Relaxed structures: In4GaSb5

The amount of Te in In4GaSb5 was varied, by putting it in place of one Sb atom (site 3 of 5) in cells of 40 and 10 atoms. In each cell the atoms and the lattice relaxed.

In4GaSb5 (R3m), relaxed in revPBE+D3(BJ) (CP2K):
{"group": "R3m", "cell": {"a": 4.559, "c": 55.913}, "sites": [["Ga", "3a", 0, 0, 0.4], ["In", "3a", 0, 0, 0.0019], ["In", "3a", 0, 0, 0.1993], ["In", "3a", 0, 0, 0.6007], ["In", "3a", 0, 0, 0.7979], ["Sb", "3a", 0, 0, 0.1489], ["Sb", "3a", 0, 0, 0.3525], ["Sb", "3a", 0, 0, 0.5502], ["Sb", "3a", 0, 0, 0.7472], ["Sb", "3a", 0, 0, 0.9515]]}

Te substituting for Sb (site 3 of 5) in In4GaSb5 (R3m), 5% Te, relaxed in r2SCAN (our DFT code):
{"group": "R3m", "cell": {"a": 9.184, "c": 56.338}, "sites": [["Ga", "3a", 0, 0, 0.5999], ["Ga", "9b", 0.1671, 0.3341, 0.9335], ["In", "3a", 0, 0, 0.2031], ["In", "3a", 0, 0, 0.3988], ["In", "3a", 0, 0, 0.7986], ["In", "3a", 0, 0, 0.9983], ["In", "9b", 0.0004, 0.5002, 0.3991], ["In", "9b", 0.0124, 0.5062, 0.203], ["In", "9b", 0.1668, 0.3336, 0.3313], ["In", "9b", 0.1677, 0.3355, 0.1337], ["Sb", "3a", 0, 0, 0.0487], ["Sb", "3a", 0, 0, 0.2532], ["Sb", "3a", 0, 0, 0.4494], ["Sb", "3a", 0, 0, 0.6473], ["Sb", "9b", 0.0003, 0.5002, 0.6476], ["Sb", "9b", 0.0037, 0.5019, 0.8508], ["Sb", "9b", 0.1669, 0.3337, 0.3818], ["Sb", "9b", 0.1674, 0.3348, 0.5865], ["Sb", "9b", 0.168, 0.336, 0.7831], ["Te", "3a", 0, 0, 0.8511]]}

Te substituting for Sb (site 3 of 5) in In4GaSb5 (R3m), 5% Te, relaxed in PBEsol (our DFT code):
{"group": "R3m", "cell": {"a": 9.132, "c": 56.024}, "sites": [["Ga", "3a", 0, 0, 0.5997], ["Ga", "9b", 0.167, 0.334, 0.9335], ["In", "3a", 0, 0, 0.2031], ["In", "3a", 0, 0, 0.3988], ["In", "3a", 0, 0, 0.7988], ["In", "3a", 0, 0, 0.9984], ["In", "9b", 0.0006, 0.5003, 0.3992], ["In", "9b", 0.012, 0.506, 0.2029], ["In", "9b", 0.1669, 0.3338, 0.3314], ["In", "9b", 0.1678, 0.3356, 0.1337], ["Sb", "3a", 0, 0, 0.0489], ["Sb", "3a", 0, 0, 0.2533], ["Sb", "3a", 0, 0, 0.4493], ["Sb", "3a", 0, 0, 0.6472], ["Sb", "9b", 0.0005, 0.5002, 0.6476], ["Sb", "9b", 0.004, 0.502, 0.8507], ["Sb", "9b", 0.1669, 0.3338, 0.3818], ["Sb", "9b", 0.1675, 0.3349, 0.5865], ["Sb", "9b", 0.168, 0.336, 0.7831], ["Te", "3a", 0, 0, 0.8511]]}

Te substituting for Sb (site 3 of 5) in In4GaSb5 (R3m), 20% Te, relaxed in r2SCAN (our DFT code):
10
Lattice="-2.3273 4.031 0 2.3273 4.031 0 -2.3273 -1.3437 -18.8248" pbc="T T T"
In 0 2.687 -18.719
Sb -2.327 1.344 -17.776
Ga -2.327 1.344 -15.093
Sb -2.327 4.031 -14.379
In -2.327 4.031 -11.535
Te 0 2.687 -10.359
In 0 2.687 -7.417
Sb 0 5.375 -6.546
In 0 5.375 -3.662
Sb -2.327 4.031 -2.756

Te substituting for Sb (site 3 of 5) in In4GaSb5 (R3m), 20% Te, relaxed in PBEsol (our DFT code):
10
Lattice="-2.3144 4.0086 0 2.3144 4.0086 0 -2.3144 -1.3362 -18.6716" pbc="T T T"
In 0 2.672 -18.561
Sb -2.314 1.336 -17.627
Ga -2.314 1.336 -14.957
Sb -2.314 4.009 -14.266
In -2.314 4.009 -11.439
Te 0 2.672 -10.284
In 0 2.672 -7.365
Sb 0 5.345 -6.496
In 0 5.345 -3.633
Sb -2.314 4.009 -2.733
